Relaxed structures: BaMgZnGa2

The Mg and Zn atoms of BaMgZnGa2 were arranged in different patterns on the sites that they share. All patterns used one cell of 15 atoms with 6 of these sites, and the atoms and the lattice relaxed.

BaMgZnGa2 (I-4m2), relaxed in PBEsol (VASP):
{"group": "I-4m2", "cell": {"a": 4.533, "c": 11.196}, "sites": [["Ba", "2a", 0, 0, 0], ["Ga", "4e", 0, 0, 0.3847], ["Mg", "2d", 0, 0.5, 0.75], ["Zn", "2c", 0, 0.5, 0.25]]}

BaMgZnGa2 (F222), relaxed in PBEsol (VASP):
{"group": "F222", "cell": {"a": 6.447, "b": 11.042, "c": 19.353}, "sites": [["Ba", "4a", 0, 0, 0], ["Ba", "8g", 0, 0, 0.3332], ["Ga", "8f", 0, 0.1153, 0.5], ["Ga", "16k", 0.0243, 0.1177, 0.8338], ["Mg", "4c", 0.25, 0.25, 0.25], ["Mg", "8h", 0.25, 0.25, 0.0835], ["Zn", "4d", 0.25, 0.25, 0.75], ["Zn", "8h", 0.25, 0.25, 0.5802]]}

BaMgZnGa2 (C2), relaxed in PBEsol (VASP):
{"group": "C2", "cell": {"a": 6.446, "b": 19.365, "c": 6.39, "beta": 120.08}, "sites": [["Ba", "2a", 0, 0.0022, 0], ["Ba", "2a", 0, 0.331, 0], ["Ba", "2a", 0, 0.6665, 0], ["Ga", "4c", 0.106, 0.162, 0.2427], ["Ga", "4c", 0.1154, 0.5086, 0.2339], ["Ga", "4c", 0.125, 0.8296, 0.2284], ["Mg", "2b", 0, 0.4185, 0.5], ["Mg", "2b", 0, 0.7471, 0.5], ["Mg", "2b", 0, 0.9179, 0.5], ["Zn", "2b", 0, 0.0813, 0.5], ["Zn", "2b", 0, 0.2499, 0.5], ["Zn", "2b", 0, 0.5851, 0.5]]}
